Crystal record: Mn2Fe4PdNi (Pmm2)

The starting structure is that of Fe3Pd (Pm-3m), with 1/3 of the Fe replaced by Mn and 1/2 of the Pd replaced by Ni in one ordered arrangement.

PBEsol: plane-wave DFT (our DFT code), gave the structure
HSE06: hybrid DFT (our DFT code), at the PBEsol geometry
PET-OMat-S: machine-learned potential, relaxed for itself

Computing times, on virtual CPUs of a shared AMD EPYC server
Method | k-points | One run
PBEsol (our DFT code) | 10×7×7 | 2.6 min on 1 CPU
r2SCAN (VASP) | 10×7×7 | not given
HSE06 (our DFT code) | 8×6×6 | 1.8 min on 8 CPUs
PET-OMat-S | n/a | under 1 s on 1 CPU
PBEsol+DMFT (w2dynamics) | 10×8×8 | not given
One run is the wall time to compute the 8-atom cell from scratch, at fixed geometry with those k-points, plus any analysis of its bands, orbitals and charges, which differs between methods. DMFT's k-points and times are for primitive cells, which can have fewer atoms, and one run covers its bands and all the iterations of its loop.

The formation energy's elemental references include antiferromagnetic fcc Mn. HSE06 tends to make a metal's bands too wide and its moments too large, so a GGA is often nearer to measurement. The density of states is a broadened average over interpolated bands, and can be 20% or more from the value at the Fermi level itself. Bulk Mn2Fe4PdNi was computed with parallel spins. At its relaxed geometry under PBEsol, the lower of two antiparallel starts ends about 30 meV per magnetic atom higher, and no other order was tried. The k-mesh alone can make changes of about 3% in the density of states, so its trend here is hardly resolved.

Formation energy (eV/atom): PET-OMat-S gives 0.069
Spin moment per atom (μB): HSE06 gives 2.51
Volume per atom (Å³): PET-OMat-S gives 11.85
Bulk modulus (GPa): PET-OMat-S gives 125
Density of states at E_F (states/eV per atom): HSE06 gives 0.32

r2SCAN in the program VASP disagrees on the density of states at E_F, giving 0.71 states/eV per atom. GAM in the program VASP has no result, as it relaxes the parent to another structure. TM in the program VASP has no result, as it failed a test of convergence. Dynamical mean-field theory (PBEsol+DMFT in w2dynamics; U = 6.6 eV and J = 0.82 eV on Fe d; U = 6 eV and J = 0.76 eV on Mn d; U = 8.5 eV and J = 0.93 eV on Ni d; U = 5.1 eV and J = 0.7 eV on Pd d) describes the paramagnet at 600 K. Such results depend on U and J. The paramagnet is a metal whose carriers scatter strongly off the large moments of Mn, so no mass enhancement is given. It has unscreened d moments of up to 2.2 μB.

At 0 K, PET-OMat-S finds no imaginary vibration in a supercell of 64 atoms. In PBEsol it is unstable against its elements.

The crystal is orthorhombic (Pmm2). Its primitive cell in extended XYZ format, in Å:
8
Lattice="3.5134 0 0 0 5.047 0 0 0 5.1016" pbc="T T T"
Mn 1.757 1.311 1.331
Mn 1.757 3.736 1.331
Fe 0 0 2.56
Fe 1.757 3.749 3.773
Fe 1.757 1.298 3.773
Fe 0 2.523 5.092
Ni 0 2.523 2.527
Pd 0 0 0.019